Relaxed structures: ScZr3Pd12

In ScZr3Pd12, one Pd atom in 24 (site 4 of 5) was replaced by Co or In. All runs used one cell of 32 atoms, in which the atoms and the lattice relaxed.

ScZr3Pd12 (P4/mmm), relaxed in r2SCAN+rVV10:
{"group": "P4/mmm", "cell": {"a": 3.974, "c": 15.902}, "sites": [["Pd", "1c", 0.5, 0.5, 0], ["Pd", "1d", 0.5, 0.5, 0.5], ["Pd", "2h", 0.5, 0.5, 0.2507], ["Pd", "4i", 0, 0.5, 0.1253], ["Pd", "4i", 0, 0.5, 0.3752], ["Sc", "1a", 0, 0, 0], ["Zr", "1b", 0, 0, 0.5], ["Zr", "2g", 0, 0, 0.2464]]}

Co substituting for Pd (site 4 of 5) in ScZr3Pd12 (P4/mmm), 1 in 24, spin-polarized, relaxed in r2SCAN:
32
Lattice="-3.9787 3.9881 0 3.9787 3.9881 0 0 -3.9881 -15.9393" pbc="T T T"
Pd -1.955 -1.994 -15.915
Pd 1.955 -1.994 -15.915
Sc 0 -0.001 -15.93
Sc 0 3.989 -15.93
Co 0 -1.994 -13.934
Pd -1.989 0 -13.944
Pd 1.989 0 -13.944
Pd 0 1.994 -13.943
Zr 0 -0.017 -12.024
Pd -2.011 1.994 -11.967
Pd 2.011 1.994 -11.967
Zr 0 4.005 -12.024
Pd 0 -1.994 -9.965
Pd -1.989 0 -9.97
Pd 1.989 0 -9.97
Pd 0 1.994 -9.978
Zr 0 0.001 -7.975
Pd -1.99 1.994 -7.975
Pd 1.99 1.994 -7.975
Zr 0 3.987 -7.975
Pd 0 1.994 -5.981
Pd -1.989 3.988 -5.979
Pd 1.989 3.988 -5.979
Pd 0 5.982 -5.978
Pd -1.988 1.994 -3.989
Pd 1.988 1.994 -3.989
Zr 0 0.001 -3.926
Zr 0 3.987 -3.926
Pd 0 1.994 -1.989
Pd -1.989 3.988 -1.983
Pd 1.989 3.988 -1.983
Pd 0 5.982 -1.985

Co substituting for Pd (site 4 of 5) in ScZr3Pd12 (P4/mmm), 1 in 24, spin-polarized, relaxed in PBEsol:
32
Lattice="-3.9597 3.9467 0 3.9597 3.9467 0 0 -3.9467 -15.7979" pbc="T T T"
Sc 0 -3.909 -15.754
Pd -1.947 -1.973 -15.766
Pd 1.947 -1.973 -15.766
Sc 0 -0.038 -15.754
Co 0 -1.973 -13.77
Pd -1.98 0 -13.828
Pd 1.98 0 -13.828
Pd 0 1.973 -13.829
Zr 0 -0.065 -11.954
Zr 0 4.012 -11.954
Pd -1.983 1.973 -11.873
Pd 1.983 1.973 -11.873
Pd 0 -1.973 -9.875
Pd -1.98 0 -9.887
Pd 1.98 0 -9.887
Pd 0 1.973 -9.901
Zr 0 0.011 -7.919
Pd -1.982 1.973 -7.906
Pd 1.982 1.973 -7.906
Zr 0 3.936 -7.919
Pd 0 1.973 -5.924
Pd -1.98 3.947 -5.926
Pd 1.98 3.947 -5.926
Pd 0 5.92 -5.927
Zr 0 -0.007 -3.885
Pd -1.98 1.973 -3.949
Pd 1.98 1.973 -3.949
Zr 0 3.954 -3.885
Pd 0 1.973 -1.974
Pd -1.98 3.947 -1.961
Pd 1.98 3.947 -1.961
Pd 0 5.92 -1.947

Co substituting for Pd (site 4 of 5) in ScZr3Pd12 (P4/mmm), 1 in 24, spin-polarized, relaxed in r2SCAN+rVV10:
32
Lattice="-3.9638 3.9724 0 3.9638 3.9724 0 0 -3.9724 -15.871" pbc="T T T"
Sc 0 -3.969 -15.859
Sc 0 -0.003 -15.859
Pd -1.948 -1.986 -15.846
Pd 1.948 -1.986 -15.846
Co 0 -1.986 -13.876
Pd -1.982 0 -13.887
Pd 1.982 0 -13.887
Pd 0 1.986 -13.887
Zr 0 -0.02 -11.976
Zr 0 3.992 -11.976
Pd -2.002 1.986 -11.918
Pd 2.002 1.986 -11.918
Pd 0 -1.986 -9.924
Pd -1.982 0 -9.929
Pd 1.982 0 -9.929
Pd 0 1.986 -9.937
Zr 0 0.002 -7.941
Pd -1.982 1.986 -7.941
Pd 1.982 1.986 -7.941
Zr 0 3.971 -7.941
Pd 0 1.986 -5.954
Pd -1.982 3.972 -5.952
Pd 1.982 3.972 -5.952
Pd 0 5.959 -5.952
Pd -1.981 1.986 -3.97
Pd 1.981 1.986 -3.97
Zr 0 0 -3.909
Zr 0 3.972 -3.909
Pd 0 1.986 -1.978
Pd -1.982 3.972 -1.972
Pd 1.982 3.972 -1.972
Pd 0 5.959 -1.972

In substituting for Pd (site 4 of 5) in ScZr3Pd12 (P4/mmm), 1 in 24, relaxed in r2SCAN:
32
Lattice="-3.9752 4.0441 0 3.9752 4.0441 0 0 -4.0441 -16.0605" pbc="T T T"
In 0 -2.022 -14.088
Pd -1.988 0 -14.041
Pd 1.988 0 -14.041
Pd 0 2.022 -14.039
Zr 0 0.151 -11.985
Pd -2.052 2.022 -12.017
Pd 2.052 2.022 -12.017
Zr 0 3.893 -11.985
Pd 0 -2.022 -10.015
Pd -1.988 0 -10.004
Pd 1.988 0 -10.004
Pd 0 2.022 -9.984
Zr 0 -0.036 -7.993
Pd -1.982 2.022 -8.015
Pd 1.982 2.022 -8.015
Zr 0 4.08 -7.993
Pd 0 2.022 -6.029
Pd -1.988 4.044 -6.021
Pd 1.988 4.044 -6.021
Pd 0 6.066 -6.015
Zr 0 0.033 -3.994
Pd -1.992 2.022 -4.038
Pd 1.992 2.022 -4.038
Zr 0 4.011 -3.994
Pd 0 6.066 -2.066
Pd 0 2.022 -2.028
Pd -1.988 4.044 -2.045
Pd 1.988 4.044 -2.045
Sc 0 4.186 -0.115
Sc 0 7.946 -0.115
Pd -1.941 2.022 -0.024
Pd 1.941 2.022 -0.024

In substituting for Pd (site 4 of 5) in ScZr3Pd12 (P4/mmm), 1 in 24, relaxed in PBEsol:
32
Lattice="-3.9483 4.0101 0 3.9483 4.0101 0 0 -4.0101 -15.9393" pbc="T T T"
In 0 -2.005 -13.985
Pd -1.974 0 -13.935
Pd 1.974 0 -13.935
Pd 0 2.005 -13.932
Zr 0 0.139 -11.895
Pd -2.03 2.005 -11.924
Pd 2.03 2.005 -11.924
Zr 0 3.872 -11.895
Pd 0 -2.005 -9.942
Pd -1.974 0 -9.929
Pd 1.974 0 -9.929
Pd 0 2.005 -9.912
Pd -1.968 2.005 -7.954
Pd 1.968 2.005 -7.954
Zr 0 -0.032 -7.934
Zr 0 4.042 -7.934
Pd 0 2.005 -5.982
Pd -1.974 4.01 -5.976
Pd 1.974 4.01 -5.976
Pd 0 6.015 -5.971
Zr 0 0.029 -3.966
Pd -1.978 2.005 -4.005
Pd 1.978 2.005 -4.005
Zr 0 3.982 -3.966
Pd 0 2.005 -2.011
Pd -1.974 4.01 -2.028
Pd 1.974 4.01 -2.028
Pd 0 6.015 -2.047
Sc 0 4.141 -0.112
Sc 0 7.889 -0.112
Pd -1.934 2.005 -0.027
Pd 1.934 2.005 -0.027

In substituting for Pd (site 4 of 5) in ScZr3Pd12 (P4/mmm), 1 in 24, relaxed in r2SCAN+rVV10:
32
Lattice="-3.9593 4.0267 0 3.9593 4.0267 0 0 -4.0267 -16.0001" pbc="T T T"
In 0 -2.013 -14.037
Pd -1.98 0 -13.99
Pd 1.98 0 -13.99
Pd 0 2.013 -13.988
Pd -2.043 2.013 -11.971
Pd 2.043 2.013 -11.971
Zr 0 0.146 -11.94
Zr 0 3.881 -11.94
Pd 0 -2.013 -9.977
Pd -1.98 0 -9.966
Pd 1.98 0 -9.966
Pd 0 2.013 -9.947
Zr 0 -0.034 -7.963
Pd -1.973 2.013 -7.984
Pd 1.973 2.013 -7.984
Zr 0 4.061 -7.963
Pd 0 2.013 -6.005
Pd -1.98 4.027 -5.998
Pd 1.98 4.027 -5.998
Pd 0 6.04 -5.993
Zr 0 0.031 -3.98
Pd -1.984 2.013 -4.022
Pd 1.984 2.013 -4.022
Zr 0 3.996 -3.98
Pd 0 6.04 -2.056
Pd 0 2.013 -2.02
Pd -1.98 4.027 -2.035
Pd 1.98 4.027 -2.035
Sc 0 4.164 -0.114
Sc 0 7.916 -0.114
Pd -1.933 2.013 -0.026
Pd 1.933 2.013 -0.026
